Crystal record: Ag3Sc2AlO6 (C2/m)

Ag3Sc2AlO6 was modelled from AgAlO2 (R-3m) by replacing 66.7% of the Al by Sc in an ordered pattern.

Structure relaxed by r2SCAN in the program VASP. Also run on that structure: the hybrid HSE06 (our DFT code). Relaxed separately: PBEsol (VASP).

Computing times, on virtual CPUs of a shared AMD EPYC server
Method | k-points | One run
r2SCAN (VASP) | 6×6×5 | not given
PBEsol (VASP) | 6×6×5 | not given
r2SCAN+rVV10 (VASP) | 6×6×5 | not given
HSE06 (our DFT code) | 4×4×3 | 38 s on 2 CPUs
HISS (our DFT code) | 4×4×3 | 43 s on 2 CPUs
HSE06+BSE (VASP) | 6×6×4 | not given
One run is the wall time to compute the 12-atom cell from scratch, at fixed geometry with those k-points, plus any analysis of its bands, orbitals and charges, which differs between methods. The time of a method with +BSE in its name includes its semilocal bands and screening, but not the run whose gap it borrows.

Optical values are for the mean permittivity over polarisations, from direct transitions, broadened by 0.1 eV or more, and lack excitons, local fields and phonons. They have a k-mesh of their own (8×8×8), which can leave them a few per cent off. For HSE06 they come from the transitions of r2SCAN, all moved by the difference between the direct gaps, which can jump by a few tenths of an eV where that gap changes its k-point or its bands. The onset of absorption is not the band gap. In tests on known crystals, it was typically 23% too low in PBEsol and 8% too low in r2SCAN, but 9% too high with the hybrid HSE06. In tests on transparent crystals, the index at 589 nm was typically 11% too high in PBEsol and 6% too high in r2SCAN, and 3 or 4% off with the hybrid HSE06.

Property | r2SCAN | HSE06 | PBEsol
Band gap (eV) | 2.27 | 3.22 | 1.97
Formation energy (eV/atom) | −2.403 | n/a | −2.228
Volume per atom (Å³) | 12.84 | n/a | 12.65
Onset of strong absorption (10 per μm), in eV | 3.23 | 4.13 | 2.74
Reflectance at 589 nm (%) | 18.3 | 15.2 | 22.5
Refractive index at 589 nm | 2.49 | 2.28 | 2.81

In r2SCAN the gap is nearly direct in this ordered cell; the valence edge is mainly Ag d and O p; the conduction edge is mainly Ag d and Ag s. Excitons were added by the Bethe-Salpeter equation (HSE06+BSE, in VASP), on r2SCAN bands moved rigidly to the gap of HSE06. The equation's k-mesh and limited bands can put its refractive index 5% off, or 10% near the absorption edge. HSE06's gap is often 1 to 3 eV too narrow in a wide-gap crystal, and about 1 eV in a thin film, which puts the excitons too low by as much, and an index up to 15% too high. In HSE06+BSE, the mean refractive index at 589 nm is 2.50.

At 0 K, PBEsol finds no imaginary vibration at the zone centre. Its r2SCAN energy of mixing from AgAlO2 and AgScO2 in the R-3m structure is +28 meV/atom.

The crystal is monoclinic (C2/m). Its primitive cell in extended XYZ format, in Å:
12
Lattice="4.6541 -2.687 -0.004 4.6548 2.6884 -0.002 -1.5555 0.8981 6.162" pbc="T T T"
O -0.004 0.139 2.081
O 3.222 -0.068 2.079
O 6.084 -0.065 2.077
O 4.655 0.76 4.077
O 3.221 -1.723 4.077
O 1.429 0.967 4.079
Sc 6.204 1.794 3.077
Sc 3.101 1.793 3.079
Al 4.652 -0.894 3.077
Ag 4.682 -2.639 -0.004
Ag 3.103 0 -0.002
Ag 6.178 -0.047 -0.004

Sc has 6 O at 2.11 to 2.12 Å; Al has 6 O at 1.93 Å.